NbPt6Zn (Cmmm)

This crystal was derived from WPt6Zn (P4/mmm) by replacing W by Nb, then rearranging the Zn and Nb atoms into a pattern of space group Cmmm.

Method
r2SCAN: meta-GGA DFT (VASP), gave the structure
PET-OMat-S: machine-learned potential, relaxed for itself

Computing times, on virtual CPUs of a shared Intel Xeon server
Method | k-points | One run
r2SCAN (VASP) | 6×4×6 | 9.9 min on 16 CPUs
MS-B86bl (VASP) | 6×4×6 | 12 min on 16 CPUs
PET-OMat-S | n/a | under 1 s on 1 CPU
One run is the wall time to compute the 24-atom cell from scratch, at fixed geometry with those k-points, plus any analysis of its bands, orbitals and charges, which differs between methods.

The density of states is a broadened average over interpolated bands, and can be 20% or more from the value at the Fermi level itself. The k-mesh alone can make changes of about 3% in the density of states, so its trend here is hardly resolved.

Structure
data_NbPt6Zn
_symmetry_space_group_name_H-M 'Cmmm'
_symmetry_Int_Tables_number 65
_cell_length_a 5.578
_cell_length_b 16.672
_cell_length_c 7.866
_cell_angle_alpha 90
_cell_angle_beta 90
_cell_angle_gamma 90
loop_
_atom_site_label
_atom_site_fract_x
_atom_site_fract_y
_atom_site_fract_z
Zn1 0 0.3355 0.5
Nb1 0 0 0.5
Nb2 0 0.3294 0
Zn2 0 0 0
Pt1 0 0.1659 0
Pt2 0 0.5 0
Pt3 0 0.1654 0.5
Pt4 0 0.5 0.5
Pt5 0.25 0.25 0.248
Pt6 0.2501 0.0829 0.2495

Properties
Formation energy (eV/atom): r2SCAN gives −0.587, PET-OMat-S gives −0.526
Volume per atom (Å³): r2SCAN gives 15.24, PET-OMat-S gives 15.58
Bulk modulus (GPa): PET-OMat-S gives 217
Density of states within 0.4 eV of E_F (states/eV per atom): r2SCAN gives 0.46

It has no band gap in r2SCAN, and the states at the Fermi level are mainly Pt d.

Stability
At 0 K, PET-OMat-S finds no imaginary vibration in a supercell of 48 atoms. In r2SCAN another ordering, of space group P4/mmm, lies 24 meV/atom lower.